Ru2MoAl7Co (Cm)

This crystal was modelled from W2MoAl8 (C2/m) by replacing 12.5% of the Al by Co in an ordered pattern, then replacing W by Ru.

The DFT code relaxed the cell in r2SCAN, with the DFT code's soft PAW datasets, plane waves to 500 eV, Gaussian smearing of 0.1 eV. A copy was also relaxed with the hybrid HSE06.

Computing times, on virtual CPUs of a shared AMD EPYC server
Method | k-points | One run
r2SCAN | 9×9×3 | 1.7 min on 2 CPUs
r2SCAN+rVV10 | 9×9×3 | 90 s on 2 CPUs
HSE06 | 9×9×3 | 2.3 min on 8 CPUs
HISS | 9×9×3 | 2.1 min on 8 CPUs
One run is the wall time to compute the 11-atom cell from scratch, at fixed geometry with those k-points, plus any analysis of its bands, orbitals and charges, which differs between methods.

r2SCAN tends to overstate a metal's moments. HSE06 tends to make a metal's bands too wide and its moments too large, so a GGA is often nearer to measurement. Bulk Ru2MoAl7Co was computed with parallel spins. At its relaxed geometry under PBEsol, the lower of two antiparallel starts ends within 15 meV per magnetic atom, so the true order is left open. That test may not hold for r2SCAN, which finds much larger moments.

{"space_group": "Cm (No. 8)", "abc_angstrom": [8.956, 3.829, 9.099], "angles": [90, 98.57, 90], "sites": [["Co", "2a", 0.8286, 0, 0.727], ["Al", "2a", 0.1745, 0, 0.2814], ["Al", "2a", 0.7255, 0, 0.0853], ["Al", "2a", 0.278, 0, 0.8872], ["Al", "2a", 0.6411, 0, 0.4812], ["Al", "2a", 0.3596, 0, 0.5544], ["Al", "2a", 0.5604, 0, 0.8054], ["Al", "2a", 0.4509, 0, 0.1904], ["Mo", "2a", 0.0029, 0, 0.0014], ["Ru", "2a", 0.8922, 0, 0.3423], ["Ru", "2a", 0.0863, 0, 0.6439]]}

Formation energy (eV/atom): r2SCAN gives −0.453, HSE06 gives −0.544
Spin moment per atom (μB): r2SCAN gives 0.16, HSE06 gives 0.16
Volume per atom (Å³): r2SCAN gives 14.02, HSE06 gives 14.06
Bulk modulus (GPa): r2SCAN gives 160

It has no band gap in r2SCAN. It has none in HSE06 or HISS either.

At 0 K, PBEsol in a DFT program finds no imaginary vibration at the zone centre.